Relaxed structures: Mo5Cr2

Biaxial strain was applied to Mo5Cr2 in the (001) plane. Positive strain is tensile. Indices refer to the conventional cell of the ordered crystal (Fmmm). On the cubic axes of the simpler crystal in which Cr and Mo aren't told apart, (001) is of the type {110}. The atoms and the rest of the lattice relaxed, so that the only stress is the imposed one.

Mo5Cr2 (Fmmm), -1% biaxial strain in the (001) plane, relaxed in PBEsol (VASP):
{"group": "Fmmm", "cell": {"a": 3.042, "b": 4.307, "c": 30.172}, "sites": [["Cr", "8i", 0, 0, 0.4315], ["Mo", "4a", 0, 0, 0], ["Mo", "8i", 0, 0, 0.1367], ["Mo", "8i", 0, 0, 0.2878]]}

Mo5Cr2 (Fmmm), +1% biaxial strain in the (001) plane, relaxed in PBEsol (VASP):
{"group": "Fmmm", "cell": {"a": 3.103, "b": 4.394, "c": 29.589}, "sites": [["Cr", "8i", 0, 0, 0.4315], ["Mo", "4a", 0, 0, 0], ["Mo", "8i", 0, 0, 0.1367], ["Mo", "8i", 0, 0, 0.2877]]}

Mo5Cr2 (Fmmm), +2% biaxial strain in the (001) plane, relaxed in PBEsol (VASP):
{"group": "Fmmm", "cell": {"a": 3.134, "b": 4.437, "c": 29.288}, "sites": [["Cr", "8i", 0, 0, 0.4316], ["Mo", "4a", 0, 0, 0], ["Mo", "8i", 0, 0, 0.1366], ["Mo", "8i", 0, 0, 0.2878]]}

Mo5Cr2 (Fmmm), +2% biaxial strain in the (001) plane, other dimensions held, relaxed in PBEsol (VASP):
{"group": "Fmmm", "cell": {"a": 3.134, "b": 4.437, "c": 29.879}, "sites": [["Cr", "8i", 0, 0, 0.4314], ["Mo", "4a", 0, 0, 0], ["Mo", "8i", 0, 0, 0.1368], ["Mo", "8i", 0, 0, 0.2877]]}
